Relaxed structures: AlPSe4

One point defect at a time was put into AlPSe4: Al vacancy; Se-on-P antisite. The perfect cell has 36 atoms. Its lattice was held, and the atoms relaxed.

AlPSe4 (C2), relaxed in r2SCAN+D3(BJ) (VASP):
{"group": "C2", "cell": {"a": 11.142, "b": 5.951, "c": 5.971, "beta": 122.41}, "sites": [["Al", "2a", 0, 0.5, 0], ["P", "2a", 0, 0, 0], ["Se", "4c", 0.1281, 0.2275, 0.3421], ["Se", "4c", 0.1284, 0.7725, 0.915]]}

AlPSe4 (C2), relaxed in rev-vdW-DF2 (VASP):
{"group": "C2", "cell": {"a": 11.011, "b": 6.001, "c": 5.911, "beta": 122.47}, "sites": [["Al", "2a", 0, 0.5, 0], ["P", "2a", 0, 0, 0], ["Se", "4c", 0.1309, 0.2281, 0.3518], ["Se", "4c", 0.1313, 0.7719, 0.911]]}

A neutral Al vacancy in AlPSe4 (C2), 36-atom cell, spin-polarized, relaxed in r2SCAN+D3(BJ) (VASP):
35
Lattice="8.9259 2.9856 4.7034 8.9259 -2.9856 -4.7034 0 5.9711 -9.4068" pbc="T T T"
Se 7.332 4.737 -10.717
Se 13.296 4.72 -10.55
Se 2.931 4.271 -9.402
Al 8.925 5.944 -9.399
Al 8.775 0.095 -9.33
Se 16.581 4.634 -8.402
Se 7.151 1.354 -8.107
Se 4.772 4.78 -8.143
Se 10.585 4.861 -8.058
Se 4.19 1.912 -5.949
Se 7.502 4.307 -5.884
Se 10.152 1.696 -5.82
Se 13.364 4.319 -5.833
Se 1.437 4.404 -5.82
P 8.824 8.327 -5.516
P 2.829 3.115 -4.674
Al 5.819 3.106 -4.663
P 8.791 2.995 -4.643
Al 11.767 2.996 -4.631
P 14.741 3.055 -4.618
Se 1.498 1.784 -3.497
Se 7.377 1.796 -3.427
Se 13.401 1.751 -3.431
Se 10.139 4.266 -3.423
Se 4.193 4.358 -3.44
Se 4.64 1.384 -1.351
Se 10.54 1.193 -1.27
Se 16.599 1.267 -1.287
Se 7.166 4.806 -1.158
P 5.945 0.155 -0.231
P 11.946 0.052 0.015
Al 14.956 0.095 -0.015
Se 1.758 0.331 0.221
Se 13.307 1.408 1.126
Se 7.276 1.232 1.195

A neutral Al vacancy in AlPSe4 (C2), 36-atom cell, spin-polarized, relaxed in rev-vdW-DF2 (VASP):
35
Lattice="9.0009 2.9556 4.6452 9.0009 -2.9556 -4.6452 0 5.9111 -9.2903" pbc="T T T"
Se 7.417 4.61 -10.607
Se 13.454 4.638 -10.426
Se 2.969 4.181 -9.348
Al 9.013 5.843 -9.275
Al 8.828 0.11 -9.221
Se 16.74 4.573 -8.253
Se 7.199 1.393 -7.972
Se 4.822 4.661 -8.029
Se 10.693 4.766 -7.907
Se 4.228 1.898 -5.923
Se 10.224 1.61 -5.754
Se 7.577 4.312 -5.841
Se 13.441 4.301 -5.788
Se 1.418 4.404 -5.799
P 8.913 8.243 -5.466
P 8.85 2.948 -4.569
Al 11.849 2.942 -4.563
P 2.832 3.102 -4.632
Al 5.854 3.119 -4.605
P 14.849 3.032 -4.548
Se 1.488 1.735 -3.45
Se 4.2 4.363 -3.36
Se 13.503 1.694 -3.347
Se 7.376 1.777 -3.318
Se 10.219 4.251 -3.347
Se 4.73 1.41 -1.396
Se 10.63 1.18 -1.284
Se 16.757 1.318 -1.27
Se 7.207 4.73 -1.169
P 6.01 0.125 -0.237
P 12.064 0.041 0.024
Al 15.102 0.122 0.01
Se 1.798 0.356 0.184
Se 13.417 1.462 1.13
Se 7.358 1.233 1.207

A neutral Se-on-P antisite in AlPSe4 (C2), 36-atom cell, spin-polarized, relaxed in r2SCAN+D3(BJ) (VASP):
36
Lattice="8.9259 2.9856 4.7034 8.9259 -2.9856 -4.7034 0 5.9711 -9.4068" pbc="T T T"
Se 7.419 4.668 -10.603
Se 13.274 4.68 -10.616
Se 7.217 1.277 -8.2
Se 4.751 4.7 -8.179
Se 10.606 4.669 -8.208
Se 16.365 4.59 -8.149
Se 4.242 1.729 -5.928
Se 10.196 1.724 -5.926
Se 1.531 4.265 -5.907
Se 7.49 4.257 -5.912
Se 13.437 4.263 -5.909
Se 10.581 7.572 -5.947
P 2.886 2.986 -4.703
Al 5.868 2.986 -4.703
P 8.843 2.986 -4.703
Al 11.815 2.986 -4.703
P 14.79 2.986 -4.703
Al 17.764 2.986 -4.703
Se 10.581 -1.601 -3.46
Se 1.531 1.707 -3.499
Se 7.49 1.714 -3.494
Se 13.437 1.708 -3.498
Se 4.242 4.242 -3.479
Se 10.196 4.247 -3.481
Se 16.365 1.381 -1.258
Se 4.751 1.271 -1.228
Se 10.606 1.302 -1.199
Se 7.217 4.694 -1.207
Se 0.084 0 0
Al 3.143 0 0
P 6.084 0 0
Al 9.011 0 0
P 11.941 0 0
Al 14.883 0 0
Se 7.419 1.303 1.196
Se 13.274 1.291 1.209

A neutral Se-on-P antisite in AlPSe4 (C2), 36-atom cell, spin-polarized, relaxed in rev-vdW-DF2 (VASP):
36
Lattice="9.0009 2.9556 4.6452 9.0009 -2.9556 -4.6452 0 5.9111 -9.2903" pbc="T T T"
Se 7.525 4.57 -10.488
Se 13.431 4.585 -10.503
Se 7.24 1.286 -8.051
Se 4.824 4.613 -8.05
Se 10.73 4.577 -8.084
Se 16.539 4.491 -8.018
Se 4.242 1.688 -5.897
Se 10.248 1.679 -5.893
Se 1.496 4.263 -5.859
Se 7.509 4.251 -5.868
Se 13.505 4.266 -5.857
Se 10.719 7.443 -5.9
P 2.868 2.956 -4.645
Al 5.879 2.956 -4.645
P 8.88 2.956 -4.645
Al 11.877 2.956 -4.645
P 14.87 2.956 -4.645
Al 17.875 2.956 -4.645
Se 10.719 -1.532 -3.39
Se 1.496 1.648 -3.431
Se 13.505 1.645 -3.433
Se 7.509 1.661 -3.423
Se 4.242 4.223 -3.393
Se 10.248 4.232 -3.398
Se 16.539 1.42 -1.273
Se 4.824 1.298 -1.24
Se 10.73 1.335 -1.206
Se 7.24 4.625 -1.239
Se 0.126 0 0
Al 3.199 0 0
P 6.174 0 0
Al 9.125 0 0
P 12.084 0 0
Al 15.058 0 0
Se 7.525 1.341 1.198
Se 13.431 1.326 1.213
